Cubic RuPd3 from first principles

RuPd3 was modelled from Pd (Fm-3m) by replacing 25% of the Pd by Ru in an ordered pattern.

Method
PBEsol: plane-wave DFT (VASP), gave the structure
PET-OMAD-S: machine-learned potential, relaxed for itself

Computing times, on virtual CPUs of a shared server
Method | k-points | One run
PBEsol (VASP) | 10×10×10 | 22 s on 1 CPU
rSCAN (VASP) | 10×10×10 | 79 s on 1 CPU
PET-OMAD-S | n/a | under 1 s on 1 CPU
One run is the wall time to compute the 4-atom cell from scratch, at fixed geometry with those k-points, plus any analysis of its bands, orbitals and charges, which differs between methods.

The thermal expansion is from quasi-harmonic theory to first order, for the perfect crystal. Against 85 measured crystals, PBEsol's mean coefficient was typically 8% off in insulators and 12% in metals, mostly too low, and one time in ten a quarter off or more. The phonons were computed in supercells, with k-meshes of their own and a smearing of 0.3 eV. The learned potential's expansion is only a rough guide: typically 10% off PBEsol's, and at times a third or more. A metal's electrons add a small part, which the learned potential leaves out. The heat capacity is that of harmonic phonons and any free electrons at the static lattice, with the work of expansion. Against 97 measured crystals, PBEsol's heat capacity was typically 1.5% off, and one time in ten 5% or more.

Structure
data_RuPd3
_symmetry_space_group_name_H-M 'Pm-3m'
_symmetry_Int_Tables_number 221
_cell_length_a 3.844
_cell_length_b 3.844
_cell_length_c 3.844
_cell_angle_alpha 90
_cell_angle_beta 90
_cell_angle_gamma 90
loop_
_atom_site_label
_atom_site_fract_x
_atom_site_fract_y
_atom_site_fract_z
Ru1 0 0 0
Pd1 0 0.5 0.5

Properties
Formation energy (eV/atom): PBEsol gives 0.203, PET-OMAD-S gives 0.221
Volume per atom (Å³): PBEsol gives 14.20, PET-OMAD-S gives 14.18
Mean linear thermal expansion coefficient at 300 K (10⁻⁶/K): PBEsol gives 9.59, PET-OMAD-S gives 11.28
Heat capacity at constant pressure at 300 K (J/(K·mol of atoms)): PBEsol gives 25.3, PET-OMAD-S gives 24.4

It has no band gap in PBEsol, and the states at the Fermi level are mainly Pd d and Ru d.

Stability
At 0 K, PBEsol finds no imaginary vibration at the zone centre. In PBEsol it is unstable against its elements.